MnFeW2Si4 (Pmc21)

This crystal was built from MnVC2 (Amm2; itself made from CrB by substitution) by replacing V by W, then replacing C by Si, then making a 2 + 2 superlattice of Mn and Fe (010) planes (on the ordered crystal's own axes).

Method
Structure relaxed by PBEsol in the program GPAW. Also run on that structure: r2SCAN+rVV10 (VASP). Relaxed separately: the machine-learned potential MACE-MPA-0.

Computing times, on virtual CPUs of a shared server
Method | k-points | One run
PBEsol (GPAW) | 9×6×4 | 7.3 min on 8 CPUs
r2SCAN+rVV10 (VASP) | 9×6×4 | not given
MACE-MPA-0 | n/a | under 1 s on 1 CPU
One run is the wall time to compute the 16-atom cell from scratch, at fixed geometry with those k-points, plus any analysis of its bands, orbitals and charges, which differs between methods.

The formation energy's elemental references include antiferromagnetic fcc Mn. The spins were started parallel, and another order may lie lower.

Structure
The crystal is orthorhombic (Pmc21). Its primitive cell in extended XYZ format, in Å:
16
Lattice="0 3.9247 0 0 0 6.1414 8.6498 0 0" pbc="T T T"
Si 5.083 1.962 6.133
Si 0.758 1.962 1.544
Si 5.072 1.962 3.078
Si 0.747 1.962 4.599
Si 3.541 0 6.14
Si 7.866 0 1.537
Si 3.548 0 3.07
Si 7.873 0 4.606
W 1.179 0 0.008
W 5.504 0 1.527
W 1.176 0 3.064
W 5.501 0 4.613
Fe 7.519 1.962 0.002
Fe 3.194 1.962 1.533
Mn 7.48 1.962 3.069
Mn 3.156 1.962 4.608

Properties
Formation energy (eV/atom): PBEsol gives −0.117, MACE-MPA-0 gives −0.095
Spin moment per atom (μB): PBEsol gives 0.23, r2SCAN+rVV10 gives 0.42
Volume per atom (Å³): PBEsol gives 13.03, MACE-MPA-0 gives 13.14
Bulk modulus (GPa): MACE-MPA-0 gives 155

It has no band gap in PBEsol, and the states at the Fermi level are mainly W d, Mn d and Fe d.

Stability
At 0 K, MACE-MPA-0 finds it unstable, with imaginary vibration in a supercell of 64 atoms (down to 88i cm⁻¹).